Computed properties of Rh8Li3ZnGe4 (I4/mmm)

This crystal was built from Co2ZnGe (P4/mmm) by replacing 75% of the Zn by Li in an ordered pattern, then replacing Co by Rh.

How was it computed?
We optimised the atoms and lattice with plane-wave PBEsol, keeping the symmetry. For comparison we relaxed it with the hybrid HSE06 and the machine-learned potential MACE-MPA-0.

Computing times, on virtual CPUs of a shared AMD EPYC server
Method | k-points | One run
PBEsol | 6×6×6 | 44 s on 1 CPU
r2SCAN | 6×6×6 | 62 s on 1 CPU
HSE06 | 6×6×6 | 65 s on 12 CPUs
MACE-MPA-0 | n/a | under 1 s on 1 CPU
One run is the wall time to compute the 16-atom cell from scratch, at fixed geometry with those k-points, plus any analysis of its bands, orbitals and charges, which differs between methods.

HSE06 tends to make a metal's bands too wide and its moments too large, so a GGA is often nearer to measurement. The density of states is a broadened average over interpolated bands, and can be 20% or more from the value at the Fermi level itself.

What does the calculation predict?
Formation energy (eV/atom): PBEsol gives −0.497, HSE06 gives −0.673, MACE-MPA-0 gives −0.487
Volume per atom (Å³): PBEsol gives 12.93, HSE06 gives 12.99, MACE-MPA-0 gives 13.38
Bulk modulus (GPa): PBEsol gives 162, MACE-MPA-0 gives 137
Density of states within 0.4 eV of E_F (states/eV per atom): PBEsol gives 0.27, HSE06 gives 0.19

It has no band gap in PBEsol, and the states at the Fermi level are mainly Rh d. It has none in HSE06 either.

What is known of its stability?
At 0 K, PBEsol finds no imaginary vibration at the zone centre.

Where are the atoms?
The crystal is tetragonal (I4/mmm). Its primitive cell in POSCAR format:
Rh8Li3ZnGe4
1.0
0 5.9485 0
-5.9485 0 0
2.9743 2.9743 5.8458
Rh Li Zn Ge
8 3 1 4
Direct
0.8688 0.1312 0.2581
0.8688 0.6269 0.2581
0.3731 0.1312 0.2581
0.3731 0.6269 0.2581
0.6312 0.3688 0.7419
0.6312 0.8731 0.7419
0.1269 0.3688 0.7419
0.1269 0.8731 0.7419
0.25 0.75 0
0.25 0.25 0
0.75 0.75 0
0.75 0.25 0
0.0057 0.9943 0.4885
0 0.5 0.5
0.5 0 0.5
0.4943 0.5057 0.5115